Relaxed structures from a DFT study of As on O's site in MgAl2O4 (Fd-3m)

They can include metastable forms and reference structures, such as a clean host or a free molecule. Learned potentials proposed many of the starting structures, and made any amorphous part.

A periodic cell (Al52AsMg26O103, charge +1, atomic moments summing to 1.2 μB), relaxed in r2SCAN:
182
Lattice="12.1271 4.0424 0 4.0424 0 12.1271 0 -12.1271 4.0424" pbc="T T T"
Mg 9.077 1.001 1.008
O 1.897 -2.123 1.894
O 9.987 -2.113 1.901
O 4.188 0.126 1.911
O 12.216 0.126 1.884
Al 2.016 -4.022 2.007
Al 8.08 -2.017 2.02
Al 6.089 -0.014 2.014
O 3.923 -4.14 2.119
O 6.172 -1.909 2.126
O 7.975 -0.113 2.134
Al 12.098 1.997 2.053
O 10.174 2.106 2.152
Mg 7.069 -5.045 3.021
Mg 3.013 -0.983 3.013
Mg 11.099 -0.993 3.024
O 6.181 -8.199 3.925
O 3.918 -5.934 3.927
O 11.942 -5.924 3.854
O 2.12 -4.126 3.914
O 10.2 -4.122 3.919
O 7.964 -1.905 3.93
O 6.168 -0.102 3.925
Al 8.091 -8.09 4.018
Al 2.008 -6.019 4.015
Al 10.072 -6.022 4.013
Al 4.036 -4.022 4.028
Al 12.119 -4.023 4.028
Al 6.056 -2.013 4.036
Al 8.076 0.001 4.048
O 12.003 2.126 3.954
O 10.08 -7.976 4.135
O 8.197 -6.187 4.128
O 5.947 -3.925 4.141
O 4.143 -2.112 4.141
O 12.231 -2.106 4.14
Al 10.087 2.017 4.059
O 4.191 -10.202 4.157
O 1.915 -7.925 4.151
O 1.915 0.124 4.194
O 9.981 0.111 4.16
O 8.181 1.912 4.167
Mg 0.375 -11.749 4.415
Mg 5.06 -7.056 5.022
Mg 9.081 -3.019 5.047
Mg 5.058 0.999 5.068
Mg 13.13 1.01 5.058
As 1.767 -10.355 5.808
O 8.202 -7.98 5.922
O 9.991 -6.176 5.936
O 1.909 -6.096 5.946
O 4.153 -3.919 5.94
O 12.244 -3.889 5.949
O 5.948 -2.125 5.948
O 6.024 -10.204 5.951
Al 8.085 -6.06 6.05
Al 6.064 -4.04 6.048
Al 12.098 -1.986 6.046
O 8.175 0.112 5.958
O 9.974 1.911 5.963
Al 4.21 -10.067 6.09
Al 10.072 -8.098 6.094
Al 2.05 -7.908 6.086
Al 4.042 -2.015 6.056
Al 10.084 0.003 6.065
Al 14.137 4.027 6.097
O 11.937 -8.263 6.198
O 3.945 -8.173 6.184
O 6.175 -5.957 6.158
O 7.973 -4.158 6.156
O 2.127 -1.915 6.171
O 10.203 -1.907 6.161
O 3.921 -0.108 6.185
O 11.995 -0.101 6.162
Mg 7.109 -9.071 7.09
Mg 11.139 -5.067 7.051
Mg 3.052 -5.019 7.076
Mg 7.07 -1.019 7.075
O 3.942 -9.975 7.985
O 2.144 -8.177 7.983
O 10.194 -8.194 7.998
O 7.973 -5.964 7.958
O 6.176 -4.159 7.956
O 3.917 -1.919 7.983
O 12.009 -1.914 7.955
O 10.2 -0.119 7.965
Al 4.059 -8.057 8.102
Al 12.116 -8.085 8.097
Al 6.069 -6.058 8.076
Al 8.092 -4.052 8.068
Al 10.102 -2.033 8.069
Al 4.03 -0.016 8.094
Al 12.102 -0.008 8.067
Al 14.122 1.995 8.055
O 5.955 -7.97 8.196
O 4.153 -6.162 8.192
O 12.245 -6.163 8.235
O 10.003 -3.948 8.177
O 8.198 -2.145 8.178
O 5.932 0.097 8.198
O 14.014 0.093 8.171
O 12.208 1.9 8.165
Al 2.049 -10.07 8.256
Mg 9.079 -7.066 9.109
Mg 5.06 -3.046 9.073
Mg 13.112 -3.019 9.099
Mg 9.097 1.013 9.078
O 13.976 1.857 9.935
O 4.147 -7.965 10
O 12.233 -7.971 10.015
O 5.948 -6.165 9.992
O 8.197 -3.947 9.98
O 9.999 -2.147 9.977
O 12.206 0.09 9.973
Al 8.069 -10.104 10.114
Al 6.06 -8.077 10.115
O 14.04 -6.167 10.072
Al 12.1 -6.066 10.139
Al 4.04 -6.049 10.105
Al 10.102 -4.05 10.095
Al 8.098 -2.036 10.086
Al 6.1 -0.02 10.069
Al 14.115 -0.027 10.079
O 4.142 0.103 10.08
Al 12.094 2.004 10.069
O 6.156 -9.991 10.226
O 7.961 -8.19 10.224
O 10.204 -5.957 10.223
O 12.014 -4.157 10.217
O 3.913 -4.131 10.203
O 6.195 -1.942 10.176
O 14.251 -1.911 10.207
O 7.999 -0.118 10.196
O 10.209 2.134 10.202
Mg 15.041 2.925 10.998
Mg 11.09 -9.09 11.112
Mg 7.07 -5.046 11.111
Mg 11.099 -1.023 11.104
Mg 3.046 -9.069 11.156
O 6.198 -0.18 11.936
O 7.959 -9.995 12.022
O 6.154 -8.193 12.022
O 14.251 -8.214 12.042
O 3.921 -5.936 12.006
O 11.997 -5.946 12.026
O 10.207 -4.15 12.011
O 7.997 -1.921 12.004
O 14.247 -0.089 11.995
O 12.038 2.132 11.988
Al 6.057 -10.104 12.133
Al 8.069 -8.082 12.136
Al 10.088 -6.056 12.133
Al 4.022 -4.027 12.107
Al 12.114 -4.031 12.126
Al 6.097 -2.046 12.097
Al 14.136 -2.008 12.122
Al 8.096 -0.002 12.114
Al 10.136 2.019 12.102
O 4.139 -10.237 12.248
O 9.98 -7.97 12.242
O 8.179 -6.169 12.241
O 5.928 -3.917 12.215
O 14.027 -3.912 12.232
O 12.229 -2.12 12.231
O 4.138 -2.035 12.223
O 10.011 0.117 12.233
Mg 13.118 -7.067 13.123
Mg 5.048 -7.047 13.127
Mg 9.103 -3.033 13.137
O 5.944 -10.224 14.035
O 8.178 -7.971 14.048
O 9.984 -6.171 14.043
O 12.226 -3.918 14.033
Al 4.019 -10.068 14.117
Al 10.094 -8.079 14.145
Al 8.074 -6.055 14.146
Al 14.134 -4.02 14.135
O 3.924 -8.165 14.236
O 12.023 -8.204 14.246
O 6.161 -5.927 14.244
O 14.224 -5.926 14.218
Mg 7.055 -9.106 15.175

A periodic cell (Al52AsMg26O103, charge +3), relaxed in r2SCAN:
182
Lattice="12.1271 4.0424 0 4.0424 0 12.1271 0 -12.1271 4.0424" pbc="T T T"
Mg 9.109 1.01 0.999
O 1.876 -2.129 1.869
O 10.004 -2.134 1.914
O 12.209 0.125 1.881
O 3.785 0.278 1.91
Al 2.006 -4.041 1.996
Al 8.108 -2.042 2.027
Al 6.233 -0.003 2.024
Al 12.081 1.994 2.042
O 3.921 -4.128 2.117
O 6.146 -1.873 2.123
O 8.036 -0.122 2.135
O 10.175 2.112 2.162
Mg 7.071 -5.053 3.031
Mg 3.039 -1.188 3.034
Mg 11.118 -1.014 3.032
O 6.163 -8.209 3.938
O 12.014 -5.955 3.926
O 3.916 -5.938 3.92
O 2.122 -4.115 3.908
O 10.228 -4.146 3.943
O 7.964 -1.907 3.927
O 6.154 -0.093 3.894
O 12.029 2.161 3.938
Al 8.079 -8.094 4.023
Al 2.013 -6.026 4.015
Al 10.088 -6.034 4.04
Al 12.145 -4.057 4.05
Al 4.045 -4.047 4.036
Al 6.072 -2.023 4.045
O 10.074 -7.989 4.134
O 8.199 -6.196 4.13
O 5.951 -3.926 4.143
O 12.249 -2.139 4.148
Al 8.108 -0.007 4.064
Al 10.09 2.012 4.062
O 4.151 -10.179 4.2
O 1.94 -7.979 4.195
O 4.171 -2.133 4.173
O 10.005 0.107 4.162
O 8.187 1.898 4.165
Mg 0.331 -11.82 4.363
Mg 5.059 -7.038 5.018
Mg 9.089 -3.03 5.045
Mg 5.063 1.003 5.072
Mg 13.12 1.008 5.061
O 8.183 -7.985 5.922
O 9.978 -6.183 5.947
O 1.915 -6.092 5.942
O 4.152 -3.917 5.947
As 2.002 -11.045 6.039
O 6.016 -10.243 5.982
Al 8.075 -6.054 6.049
O 12.296 -3.945 5.966
O 5.949 -2.114 5.951
Al 12.105 -1.997 6.047
O 8.183 0.107 5.953
O 9.989 1.911 5.956
Al 4.255 -9.96 6.114
Al 10.035 -8.096 6.09
Al 2.038 -7.894 6.069
Al 6.069 -4.035 6.056
Al 4.049 -2.021 6.075
O 2.119 -1.87 6.149
Al 10.097 -0.005 6.064
O 3.913 -8.169 6.175
O 11.88 -8.228 6.183
O 6.168 -5.952 6.161
O 7.973 -4.155 6.157
O 10.217 -1.924 6.157
O 3.884 -0.095 6.171
O 12.002 -0.108 6.16
Mg 11.118 -5.057 7.049
Mg 7.121 -9.07 7.111
Mg 3.049 -5.015 7.079
Mg 7.087 -1.026 7.076
O 1.914 -11.847 7.822
O 2.136 -8.171 7.948
O 12.011 -1.92 7.948
O 3.956 -9.936 7.997
O 10.176 -8.187 8.009
O 7.969 -5.959 7.957
O 6.177 -4.152 7.958
O 3.905 -1.913 7.984
O 10.203 -0.128 7.956
Al 12.049 -8.06 8.061
Al 4.073 -8.022 8.118
Al 6.071 -6.046 8.079
Al 8.093 -4.05 8.072
Al 10.106 -2.037 8.07
Al 4.041 -0.016 8.119
Al 12.097 -0.015 8.066
Al 14.113 1.977 8.073
O 5.951 -7.963 8.185
O 4.148 -6.155 8.192
O 12.289 -6.134 8.197
O 10.007 -3.948 8.186
O 8.208 -2.147 8.181
O 5.929 0.091 8.178
O 14.006 0.092 8.17
O 12.204 1.902 8.161
Al 2.074 -9.961 8.298
Mg 9.106 1.017 9.048
Mg 9.06 -7.053 9.115
Mg 5.057 -3.049 9.073
Mg 13.107 -3.001 9.099
O 12.312 -7.976 9.938
O 13.956 1.839 9.942
O 4.137 -7.964 9.998
O 5.945 -6.167 9.989
O 8.206 -3.951 9.991
O 10.005 -2.147 9.991
Al 6.105 -0.023 10.032
O 12.189 0.08 9.98
Al 8.076 -10.104 10.113
Al 6.061 -8.074 10.114
O 14.073 -6.201 10.062
Al 12.104 -6.052 10.125
Al 4.042 -6.043 10.113
Al 10.111 -4.052 10.095
Al 8.106 -2.046 10.079
Al 14.107 -0.038 10.085
O 4.148 0.095 10.087
Al 12.078 1.99 10.073
O 6.158 -9.99 10.22
O 7.958 -8.193 10.217
O 10.23 -5.971 10.211
O 12.039 -4.165 10.214
O 3.908 -4.129 10.205
O 6.205 -1.943 10.168
O 14.253 -1.918 10.212
O 8.015 -0.115 10.176
O 10.189 2.117 10.219
Al 14.143 -8.08 10.29
Mg 15.019 2.917 10.977
Mg 11.112 -9.078 11.085
Mg 7.067 -5.053 11.108
Mg 11.083 -1.018 11.132
Mg 3.065 -9.067 11.178
O 6.191 -0.154 11.877
O 7.96 -9.994 12.012
O 6.154 -8.194 12.017
O 12.021 -5.97 12.012
O 3.923 -5.943 12.01
O 10.23 -4.164 12.007
O 7.987 -1.895 12.023
O 14.25 -0.098 11.997
Al 8.065 0.014 12.046
O 12.01 2.111 12.005
Al 6.061 -10.1 12.123
O 14.245 -8.214 12.104
Al 8.073 -8.082 12.126
Al 10.099 -6.068 12.13
Al 4.02 -4.036 12.105
Al 12.131 -4.042 12.131
Al 6.089 -2.054 12.073
Al 14.144 -2.017 12.13
O 9.994 -7.978 12.231
O 8.19 -6.169 12.231
O 5.922 -3.919 12.207
O 14.036 -3.925 12.248
O 12.229 -2.125 12.246
O 4.133 -2.009 12.218
O 4.141 -10.25 12.257
O 9.937 0.106 12.312
Mg 5.048 -7.057 13.13
Mg 9.115 -3.045 13.117
Mg 13.109 -7.053 13.182
O 5.958 -10.234 14.021
O 8.183 -7.97 14.037
O 9.993 -6.175 14.041
O 12.235 -3.933 14.043
Al 4.046 -10.077 14.14
Al 10.089 -8.083 14.14
Al 8.08 -6.054 14.134
O 6.164 -5.939 14.248
Al 14.158 -4.033 14.157
O 3.952 -8.19 14.262
O 12.008 -8.221 14.26
O 14.261 -5.939 14.259
Mg 7.059 -9.097 15.149
Al 10.116 -10.098 16.144

A periodic cell (Al52AsMg26O103, atomic moments summing to 0.6 μB), relaxed in r2SCAN:
182
Lattice="12.1271 4.0424 0 4.0424 0 12.1271 0 -12.1271 4.0424" pbc="T T T"
Mg 9.071 1.004 0.999
O 1.892 -2.111 1.889
O 9.985 -2.111 1.892
O 4.251 0.079 1.902
O 12.215 0.135 1.88
Al 2.018 -4.004 2.002
Al 8.085 -2.02 2.019
Al 6.104 -0.019 2.005
Al 12.089 2.006 2.044
O 3.927 -4.126 2.115
O 6.192 -1.917 2.125
O 7.984 -0.114 2.134
O 10.161 2.104 2.148
Mg 7.064 -5.035 3.02
Mg 11.083 -0.973 3.01
Mg 2.989 -0.923 2.991
O 11.917 -5.919 3.829
O 6.176 -8.191 3.927
O 3.917 -5.916 3.922
O 2.118 -4.112 3.91
O 10.185 -4.118 3.9
O 7.97 -1.905 3.933
O 6.18 -0.103 3.93
Al 8.085 -8.083 4.02
Al 1.993 -6.004 4.003
Al 10.066 -6.021 4.002
Al 4.031 -4.006 4.023
Al 12.112 -4.007 4.018
Al 6.053 -2.006 4.032
O 11.989 2.122 3.952
O 10.047 -7.971 4.134
O 1.888 -7.857 4.074
O 8.187 -6.177 4.127
O 5.944 -3.914 4.141
O 4.134 -2.095 4.135
O 12.21 -2.066 4.122
Al 8.076 0.003 4.052
Al 10.08 2.024 4.056
O 4.199 -10.217 4.153
O 9.974 0.12 4.162
O 8.174 1.919 4.169
O 1.902 0.062 4.266
Mg 0.461 -11.649 4.504
Mg 5.047 -7.051 5.026
Mg 9.092 -3.016 5.05
Mg 5.078 0.986 5.09
Mg 13.129 1.022 5.056
As 1.832 -10.296 5.872
O 8.192 -7.971 5.927
O 9.986 -6.172 5.932
O 1.9 -6.11 5.934
O 4.149 -3.913 5.938
O 12.177 -3.831 5.92
O 5.944 -2.121 5.947
O 6.027 -10.211 5.951
Al 2.015 -7.962 6.033
Al 8.084 -6.054 6.048
Al 6.061 -4.035 6.047
Al 12.093 -1.976 6.032
O 8.17 0.122 5.964
O 9.97 1.918 5.966
Al 4.196 -10.1 6.121
Al 10.065 -8.096 6.089
Al 4.035 -2.011 6.054
Al 10.081 0.014 6.069
Al 14.127 4.017 6.115
O 11.917 -8.266 6.197
O 3.968 -8.173 6.192
O 6.173 -5.947 6.156
O 7.972 -4.15 6.153
O 2.124 -1.929 6.195
O 10.189 -1.88 6.164
O 3.924 -0.111 6.199
O 11.994 -0.088 6.167
Mg 11.169 -5.072 7.032
Mg 7.094 -9.068 7.09
Mg 3.04 -5.032 7.064
Mg 7.071 -1.019 7.077
O 3.993 -9.972 8.032
O 2.153 -8.186 7.993
O 10.185 -8.196 7.997
O 7.973 -5.957 7.957
O 6.179 -4.152 7.954
O 3.923 -1.918 7.987
O 12.007 -1.902 7.957
O 10.201 -0.108 7.972
Al 4.051 -8.058 8.093
Al 12.119 -8.088 8.102
Al 6.066 -6.053 8.076
Al 8.098 -4.05 8.063
Al 10.105 -2.029 8.065
Al 4.034 -0.014 8.098
Al 12.106 -0.002 8.072
Al 14.13 1.995 8.07
Al 2.081 -10.12 8.232
O 5.962 -7.954 8.203
O 4.154 -6.15 8.194
O 12.238 -6.182 8.241
O 10.01 -3.95 8.167
O 8.201 -2.144 8.175
O 5.941 0.106 8.194
O 14.02 0.094 8.178
O 12.213 1.906 8.177
Mg 9.08 -7.061 9.107
Mg 5.058 -3.048 9.073
Mg 13.122 -3.026 9.082
Mg 9.094 1.021 9.087
O 4.153 -7.95 10.005
O 12.213 -7.973 10.036
O 5.951 -6.152 9.995
O 8.201 -3.945 9.973
O 9.999 -2.146 9.972
O 12.213 0.1 9.978
O 13.988 1.87 9.952
Al 8.067 -10.094 10.117
Al 6.059 -8.067 10.115
O 14.039 -6.177 10.068
Al 12.105 -6.067 10.129
Al 4.04 -6.045 10.103
Al 10.106 -4.05 10.086
Al 8.097 -2.033 10.084
Al 6.098 -0.016 10.069
Al 14.12 -0.019 10.082
O 4.145 0.108 10.053
Al 12.098 2.013 10.077
O 6.163 -9.982 10.234
O 7.962 -8.181 10.23
O 10.2 -5.952 10.224
O 12.013 -4.152 10.211
O 3.914 -4.13 10.204
O 6.194 -1.942 10.168
O 14.248 -1.907 10.204
O 8.001 -0.12 10.192
O 10.211 2.141 10.202
Mg 15.061 2.957 11.018
Mg 3.044 -9.068 11.139
Mg 11.081 -9.093 11.127
Mg 7.075 -5.037 11.113
Mg 11.106 -1.024 11.092
O 6.2 -0.18 11.924
O 7.962 -9.986 12.027
O 6.156 -8.182 12.025
O 14.251 -8.216 12.049
O 3.921 -5.929 12.007
O 11.992 -5.94 12.021
O 10.205 -4.143 12.007
O 7.997 -1.923 11.994
O 14.245 -0.089 11.996
O 12.032 2.14 11.99
Al 6.058 -10.095 12.138
Al 8.065 -8.075 12.145
Al 10.087 -6.05 12.131
Al 4.023 -4.02 12.106
Al 12.112 -4.028 12.117
Al 6.089 -2.036 12.091
Al 14.136 -2.007 12.115
Al 8.102 -0.002 12.121
Al 10.129 2.021 12.108
O 4.141 -10.229 12.239
O 9.975 -7.965 12.249
O 8.179 -6.163 12.243
O 5.93 -3.908 12.21
O 14.024 -3.909 12.219
O 12.229 -2.118 12.225
O 4.136 -2.05 12.219
O 10.031 0.118 12.216
Mg 13.108 -7.069 13.115
Mg 5.048 -7.039 13.134
Mg 9.104 -3.019 13.136
O 5.942 -10.218 14.034
O 9.981 -6.163 14.042
O 12.223 -3.918 14.024
Al 4.009 -10.066 14.11
O 8.17 -7.969 14.058
Al 8.069 -6.046 14.149
Al 14.13 -4.021 14.124
O 3.908 -8.16 14.219
O 12.014 -8.195 14.246
Al 10.086 -8.075 14.152
O 6.162 -5.897 14.225
O 14.209 -5.924 14.2
Mg 7.036 -9.107 15.211

A periodic cell (Al52AsMg26O103, charge +2, atomic moments summing to 2 μB), relaxed in r2SCAN:
182
Lattice="12.1271 4.0424 0 4.0424 0 12.1271 0 -12.1271 4.0424" pbc="T T T"
Mg 9.093 1.008 1.011
O 1.898 -2.118 1.891
O 9.994 -2.121 1.902
O 4.191 0.127 1.908
O 12.212 0.135 1.871
Al 2.013 -4.024 2.001
Al 8.086 -2.024 2.02
Al 6.107 -0.026 2.008
O 3.917 -4.14 2.114
O 6.177 -1.913 2.121
O 7.988 -0.115 2.127
Al 12.115 2.003 2.051
O 10.208 2.14 2.137
Mg 7.065 -5.051 3.023
Mg 3.02 -0.988 3.018
Mg 11.099 -0.989 3.017
O 6.179 -8.204 3.923
O 3.908 -5.935 3.924
O 11.999 -5.937 3.912
O 2.113 -4.118 3.906
O 10.213 -4.132 3.929
O 7.966 -1.906 3.927
O 6.17 -0.1 3.915
O 12.012 2.144 3.94
Al 8.088 -8.091 4.012
Al 2.002 -6.005 4.005
Al 10.078 -6.016 4.032
Al 4.035 -4.021 4.023
Al 12.118 -4.007 4.029
Al 6.06 -2.016 4.034
Al 8.079 0.001 4.041
O 10.124 -7.975 4.133
O 8.206 -6.193 4.124
O 5.945 -3.927 4.138
O 4.145 -2.111 4.14
O 12.227 -2.103 4.137
O 9.986 0.12 4.15
Al 10.092 2.022 4.055
O 4.192 -10.205 4.158
O 1.91 -7.925 4.153
O 1.912 0.125 4.195
O 8.189 1.917 4.153
Mg 0.236 -11.881 4.274
Mg 5.041 -7.071 5.015
Mg 9.073 -3.026 5.047
Mg 5.043 0.991 5.048
Mg 13.124 1.012 5.056
As 1.702 -10.423 5.744
O 6.043 -10.209 5.943
O 8.215 -7.981 5.911
O 9.993 -6.171 5.94
O 1.898 -6.08 5.938
O 4.149 -3.917 5.934
O 12.242 -3.889 5.946
O 5.947 -2.125 5.946
O 8.172 0.116 5.948
Al 8.076 -6.063 6.048
Al 6.056 -4.042 6.044
Al 12.081 -1.975 6.042
O 9.973 1.917 5.954
Al 4.246 -10.098 6.06
O 3.886 -8.232 6.144
Al 10.081 -8.077 6.096
Al 2.016 -7.874 6.056
O 6.162 -5.97 6.15
Al 4.044 -2.017 6.055
Al 10.077 0.006 6.06
Al 14.133 4.019 6.112
O 11.999 -8.202 6.179
O 7.964 -4.166 6.156
O 2.126 -1.916 6.17
O 10.191 -1.908 6.157
O 3.915 -0.108 6.186
O 11.984 -0.097 6.156
Mg 7.12 -9.069 7.08
Mg 11.128 -5.055 7.064
Mg 3.048 -5.012 7.069
Mg 7.066 -1.013 7.069
O 3.885 -10.015 7.928
O 2.103 -8.235 7.926
O 11.998 -1.921 7.948
O 10.211 -8.182 7.985
O 7.96 -5.976 7.955
O 6.16 -4.17 7.955
O 3.914 -1.919 7.989
O 10.187 -0.122 7.961
Al 14.112 1.98 8.045
Al 4.035 -8.082 8.078
Al 12.118 -8.083 8.114
Al 6.052 -6.072 8.063
Al 8.076 -4.056 8.072
Al 10.087 -2.031 8.068
Al 4.028 -0.021 8.093
Al 12.09 -0.014 8.062
O 5.925 -7.995 8.168
O 4.126 -6.192 8.167
O 12.244 -6.164 8.238
O 9.986 -3.947 8.182
O 8.179 -2.144 8.184
O 5.925 0.094 8.208
O 14.001 0.08 8.16
O 12.197 1.893 8.157
Al 2.019 -10.099 8.291
Mg 9.076 -7.069 9.106
Mg 5.066 -3.039 9.081
Mg 13.103 -3.036 9.082
Mg 9.089 1.013 9.075
O 13.953 1.827 9.912
O 4.122 -7.993 9.971
O 12.232 -7.973 10.02
O 5.927 -6.184 9.974
O 8.178 -3.945 9.985
O 9.985 -2.147 9.981
O 12.194 0.077 9.966
Al 8.064 -10.104 10.103
Al 6.045 -8.093 10.098
O 14.035 -6.174 10.09
Al 4.025 -6.065 10.09
Al 10.091 -4.05 10.099
Al 8.09 -2.035 10.09
Al 6.102 0 10.076
Al 14.102 -0.047 10.066
O 4.141 0.103 10.124
Al 12.083 1.993 10.056
O 6.143 -10.001 10.211
O 7.947 -8.195 10.21
Al 12.088 -6.068 10.154
O 10.197 -5.958 10.223
O 12.01 -4.162 10.217
O 3.906 -4.139 10.191
O 6.179 -1.91 10.207
O 14.243 -1.93 10.197
O 7.986 -0.108 10.212
O 10.205 2.133 10.2
Mg 14.998 2.885 10.955
Mg 11.082 -9.091 11.114
Mg 7.051 -5.06 11.102
Mg 11.102 -1.035 11.105
Mg 3.047 -9.078 11.167
O 7.95 -9.997 12.013
O 6.139 -8.2 12.009
O 3.917 -5.949 11.994
O 11.993 -5.949 12.034
O 10.203 -4.151 12.012
O 7.985 -1.905 12.012
O 6.181 -0.121 11.996
O 14.247 -0.094 11.987
O 12.05 2.132 11.982
Al 6.053 -10.108 12.123
O 14.251 -8.222 12.055
Al 8.06 -8.083 12.127
Al 10.079 -6.057 12.134
Al 4.018 -4.037 12.096
Al 12.111 -4.036 12.129
Al 6.097 -2.041 12.112
Al 14.135 -2.019 12.12
Al 8.113 -0.001 12.115
Al 10.149 2.014 12.092
O 9.971 -7.97 12.238
O 8.168 -6.172 12.235
O 5.918 -3.911 12.206
O 14.029 -3.925 12.24
O 12.232 -2.13 12.233
O 4.134 -2 12.216
O 10.017 0.115 12.229
O 4.136 -10.248 12.261
Mg 5.044 -7.053 13.124
Mg 13.125 -7.059 13.134
Mg 9.099 -3.033 13.135
O 5.946 -10.22 14.037
O 8.172 -7.971 14.042
O 9.978 -6.173 14.042
O 12.233 -3.929 14.04
Al 4.037 -10.064 14.125
Al 10.09 -8.078 14.139
Al 8.068 -6.055 14.141
Al 14.137 -4.024 14.14
O 12.027 -8.207 14.245
O 6.152 -5.927 14.239
O 3.932 -8.176 14.251
O 14.255 -5.938 14.251
Mg 7.062 -9.098 15.171

A periodic cell (Al24AsMg12O47, charge +3), relaxed in r2SCAN:
84
Lattice="-8.0847 -4.0424 4.0424 -4.0424 4.0424 8.0847 -4.0424 8.0847 -4.0424" pbc="T T T"
Al -2.04 4.035 -2.002
Al -4.066 6.068 -1.957
O -5.96 6.155 -1.859
Al -6.116 8.09 -1.934
O -4.112 6.201 -0.066
Al -2.054 2.067 0.029
O -9.969 4.121 -0.022
Al -7.969 4.085 -0.04
Al -5.996 6.096 0.03
O -5.945 7.998 -0.022
O -3.917 1.891 0.148
O -7.877 5.995 0.14
O -6.142 4.171 0.212
Mg -12 4.328 0.287
Mg -7.066 1.028 1.047
Mg -7.048 9.17 1.049
As -9.97 4.928 1.764
O -3.928 0.099 1.934
O -10.249 1.894 1.921
O -8.135 4.258 1.936
O -2.148 1.905 1.952
O -6.091 5.959 1.973
Al -7.867 6.231 2.024
O -8.218 -0.095 2.131
Al -4.028 2.015 2.061
O -5.962 2.174 2.149
Al -5.936 4.063 2.077
O -8.234 8.027 2.135
O -12.341 3.936 2.177
O -4.107 3.928 2.174
Mg -5.044 -1.028 3.061
Mg -9.172 2.936 3.145
Mg -4.992 7.101 3.103
O -8.215 -1.899 3.945
O -10.023 -0.095 3.942
O -8.249 6.207 3.893
O -10.022 7.943 3.874
Al -6.098 2.02 4.017
O -4.179 2.146 3.985
O -5.964 3.951 3.957
Al -8.094 -0.025 4.056
Al -4.029 4.04 4.077
Al -12.127 4.081 4.093
Al -8.104 8.141 4.053
O -6.22 8.213 4.138
O -6.177 0.092 4.154
O -7.997 1.88 4.165
O -11.957 5.993 4.206
O -7.988 10.158 4.16
O -10.179 4.228 4.257
Al -10.082 6.134 4.338
Mg -11.097 1.015 5.104
Mg -7.102 5.076 5.061
Mg -11.111 9.114 5.059
O -6.256 1.898 5.897
O -8.024 8.22 5.929
O -7.969 0.068 5.963
Al -6.096 0.099 6.022
O -12.009 4.204 6.013
Al -8.131 2.017 6.071
O -3.917 4.165 6.12
O -10.213 6.005 6.118
Al -12.136 6.087 6.142
O -10.004 2.148 6.21
O -8.187 3.946 6.21
Al -10.101 4.053 6.168
O -5.979 6.191 6.181
O -12.217 8.007 6.21
O -14.038 6.258 6.267
Mg -5.208 2.944 6.927
Mg -9.084 -1.033 7.088
Mg -9.038 7.116 7.175
O -8.176 2.136 7.981
O -9.996 3.93 8.03
Al -10.097 2.028 8.119
Al -8.081 4.041 8.115
Al -14.122 6.031 8.138
O -12.256 6.248 8.052
O -10.215 0.094 8.229
O -12.016 1.882 8.243
O -6.059 4.153 8.217
O -10.206 1.922 10.008
Al -10.067 0.059 10.076
Al -12.134 2.07 10.113

A periodic cell (Al24AsMg12O47, charge +3), relaxed in r2SCAN:
84
Lattice="-8.0847 -4.0424 4.0424 -4.0424 4.0424 8.0847 -4.0424 8.0847 -4.0424" pbc="T T T"
Al -2.011 4.019 -1.999
Al -4.066 6.01 -1.937
O -5.966 6.116 -1.883
Al -6.092 8.057 -1.938
O -4.117 6.155 -0.063
O -5.934 7.987 -0.052
Al -8.014 4.115 0.043
O -9.994 4.251 0.049
Al -5.994 6.074 0.016
O -3.905 1.896 0.124
Al -2.072 2.045 0.05
O -7.862 6.023 0.122
O -6.142 4.174 0.165
Mg -12.009 4.14 0.315
Mg -7.051 1.042 1.034
Mg -7.012 9.17 1.028
As -10.524 5.718 1.28
O -3.899 0.111 1.899
O -10.238 1.887 1.919
O -2.111 1.902 1.93
O -7.998 4.276 1.935
O -6.064 5.982 1.947
Al -4.019 2.031 2.048
Al -5.997 4.082 2.038
Al -7.855 6.161 1.997
O -8.185 -0.117 2.133
O -5.937 2.195 2.115
O -4.102 3.936 2.141
O -8.2 8.019 2.111
O -12.323 3.82 2.185
Mg -9.147 3.106 3.006
Mg -5.01 -0.983 3.052
Mg -4.971 7.089 3.07
O -8.284 6.187 3.842
O -10.034 7.927 3.811
O -9.946 -0.146 3.953
Al -8.056 0.089 4.01
O -6.159 0.234 4.048
Al -6.091 2.097 3.967
O -4.145 2.172 3.972
O -5.927 3.987 3.951
Al -4.004 4.056 4.023
Al -8.111 8.104 4.028
O -7.938 -1.913 4.052
O -8.027 1.965 4.116
Al -12.118 4.061 4.063
O -7.989 10.115 4.136
O -10.218 4.215 4.198
O -12.008 6 4.212
O -6.205 8.159 4.152
Al -10.128 6.086 4.259
Mg -7.081 5.112 5.045
Mg -11.123 9.08 5.045
Mg -11.066 1.007 5.075
O -6.26 1.941 5.846
O -7.922 0.079 5.902
Al -6.023 0.161 5.946
O -7.993 8.168 5.922
Al -8.123 2.069 6.025
O -12.01 4.212 6.004
Al -10.109 4.061 6.115
O -3.876 4.191 6.139
O -10.218 6.004 6.063
Al -12.136 6.101 6.138
O -9.985 2.15 6.191
O -8.181 3.979 6.185
O -5.876 6.149 6.246
O -12.235 8.012 6.245
O -14.051 6.271 6.296
Mg -5.195 2.96 6.865
Mg -9.062 -1.004 7.063
Mg -9.07 7.101 7.155
O -8.147 2.148 7.947
O -9.989 3.942 7.998
Al -10.065 2.037 8.09
Al -8.088 4.049 8.093
Al -14.118 5.966 8.141
O -12.282 6.249 8.064
O -10.191 0.108 8.222
O -11.984 1.89 8.223
O -6.003 4.165 8.202
O -10.162 1.947 9.984
Al -10.048 0.074 10.089
Al -12.055 2.062 10.073
